Relaxed structures: Ga2AlN2P

One point defect at a time was put into Ga2AlN2P: N vacancy (site 4 of 4); P-on-Al antisite (3-fold site); P interstitial. The perfect cell has 24 atoms. Its lattice was held, and the atoms relaxed.

Ga2AlN2P (Cm), relaxed in PBEsol (VASP):
{"group": "Cm", "cell": {"a": 17.65, "b": 3.377, "c": 5.574, "beta": 90.42}, "sites": [["Al", "2a", 0.2198, 0, 0.4453], ["Al", "2a", 0.2772, 0.5, 0.04], ["Ga", "2a", 0.0567, 0.5, 0.5184], ["Ga", "2a", 0.0996, 0, 0.0195], ["Ga", "2a", 0.3908, 0.5, 0.4574], ["Ga", "2a", 0.4582, 0, 0.025], ["N", "2a", 0.057, 0.5, 0.8837], ["N", "2a", 0.1085, 0, 0.3819], ["N", "2a", 0.2748, 0.5, 0.373], ["N", "2a", 0.4494, 0, 0.3755], ["P", "2a", 0.2163, 0, 0.8617], ["P", "2a", 0.3921, 0.5, 0.8685]]}

A neutral N vacancy (site 4 of 4) in Ga2AlN2P (Cm), 24-atom cell, relaxed in PBEsol (VASP):
23
Lattice="-0.0202 -3.3768 5.5735 0.0202 -3.3768 -5.5735 8.8247 1.6884 -0.0323" pbc="T T T"
P 1.884 -3.422 -4.757
Ga 7.915 -3.376 -2.987
Al 4.908 -1.708 -2.458
Ga 1.936 -3.407 -2.412
N 6.903 -1.705 -2.199
N 0.872 -5.061 -2.004
N 4.018 -3.403 -2.027
Ga 0.889 -1.693 -0.475
Ga 7.103 -5.108 -0.198
Al 3.93 -3.408 -0.163
Ga 7.094 -1.647 -0.194
Al 3.905 0.029 -0.181
Ga 0.765 -5.059 -0.05
N 7.948 -0.004 0.477
N 7.779 -3.375 0.571
P 5.026 -1.675 0.74
P 5.064 -5.081 0.793
P 1.881 -3.329 0.822
Ga 7.431 -3.384 2.495
Al 4.916 -1.667 3.071
Ga 1.922 -3.34 3.161
N 6.892 -1.675 3.365
N 4.025 -3.348 3.532

A neutral P-on-Al antisite (3-fold site) in Ga2AlN2P (Cm), 24-atom cell, relaxed in PBEsol (VASP):
24
Lattice="-0.0202 -3.3768 5.5735 0.0202 -3.3768 -5.5735 8.8247 1.6884 -0.0323" pbc="T T T"
P 1.985 -3.331 -4.876
Ga 7.784 -3.355 -2.926
Ga 1.959 -3.655 -2.544
P 5.209 -1.616 -2.447
N 6.962 -1.607 -2.173
N 0.877 -1.81 -2.066
N 0.73 -5.118 -2.044
N 3.6 -4.43 -1.715
Al 4.063 -3.265 -0.345
Ga 0.712 -5.01 -0.064
Ga 7.05 -5.023 -0.14
Ga 0.784 -1.698 -0.097
Ga 6.981 -1.603 -0.055
N 7.771 -3.289 0.636
P 4.831 -1.339 0.598
N 7.84 0.06 0.626
P 2.019 -3.358 0.775
P 5.052 -4.918 0.926
Ga 7.824 -3.338 2.654
Al 5.026 -1.786 2.854
Ga 1.554 -3.445 2.993
N 4.535 -3.5 3.419
N 6.913 -1.637 3.394
Al 3.825 -2.843 5.016

A neutral P interstitial in Ga2AlN2P (Cm), 24-atom cell, relaxed in PBEsol (VASP):
25
Lattice="-0.0202 -3.3768 5.5735 0.0202 -3.3768 -5.5735 8.8247 1.6884 -0.0323" pbc="T T T"
Ga 7.76 -3.335 -3.049
Ga 1.852 -3.427 -2.682
Al 5.047 -1.784 -2.464
N 0.705 -5.024 -2.217
N 0.622 -1.836 -2.218
N 6.912 -1.764 -2.225
N 3.984 -3.372 -2.105
Ga 0.613 -5.125 -0.281
Al 3.776 -3.31 -0.255
Ga 0.598 -1.682 -0.29
Ga 6.97 -5.053 -0.23
Ga 7.05 -1.695 -0.236
Al 3.989 0.039 -0.209
N 7.724 -3.403 0.543
N 7.712 0.036 0.524
P 1.667 -3.399 0.555
P 1.872 -0.033 0.563
P 5.037 -1.692 0.73
P 4.932 -4.953 0.794
P 3.38 -3.295 2.399
Ga 7.628 -3.445 2.543
Ga 1.261 -3.463 2.903
Al 5.092 -1.553 3.05
N 6.977 -1.63 3.34
N 4.625 -3.339 3.641
